In5Sn3 (P4/mmm)

The starting structure is a calculated one from the Alexandria database (agm003290354).

The geometry is from r2SCAN (our DFT code, 500 eV cutoff) under symmetry constraints. Values from PBEsol (our DFT code) and the machine-learned potential PET-OMat-S follow a separate relaxation.

Computing times, on virtual CPUs of a shared AMD EPYC server
Method | k-points | One run
r2SCAN (our DFT code) | 11×11×2 | 50 s on 1 CPU
r2SCAN (VASP) | 11×11×2 | not given
PBEsol (our DFT code) | 11×11×2 | 29 s on 1 CPU
MS1 (VASP) | 11×11×2 | not given
r2SCAN+SOC (our DFT code) | 11×11×2 | 82 s on 2 CPUs
HSE06 (our DFT code) | 10×10×2 | 41 s on 6 CPUs
HISS (our DFT code) | 10×10×2 | 44 s on 6 CPUs
PET-OMat-S | n/a | under 1 s on 1 CPU
One run is the wall time to compute the 8-atom cell from scratch, at fixed geometry with those k-points, plus any analysis of its bands, orbitals and charges, which differs between methods.

The density of states is a broadened average over interpolated bands, and can be 20% or more from the value at the Fermi level itself. The k-mesh alone can make changes of about 3% in the density of states, so its trend here is hardly resolved.

The crystal is tetragonal (P4/mmm). Its primitive cell in fractional coordinates:
a, b, c = 3.52, 3.52, 17.228 Å; α, β, γ = 90°, 90°, 90°
In 0 0 0
In 0 0 0.2492
In 0 0 0.7508
In 0.5 0.5 0.3757
In 0.5 0.5 0.6243
Sn 0 0 0.5
Sn 0.5 0.5 0.1248
Sn 0.5 0.5 0.8752

At 0 K, the hybrid HISS in our DFT code finds no imaginary vibration at the zone centre, though PET-OMat-S finds almost no stiffness against one strain. In r2SCAN it is unstable against its elements.

Formation energy (eV/atom): r2SCAN gives 0.085, PBEsol gives −0.005, PET-OMat-S gives 0.002
Bulk modulus (GPa): PBEsol gives 49
Density of states within 0.4 eV of E_F (states/eV per atom): r2SCAN gives 0.45, PBEsol gives 0.46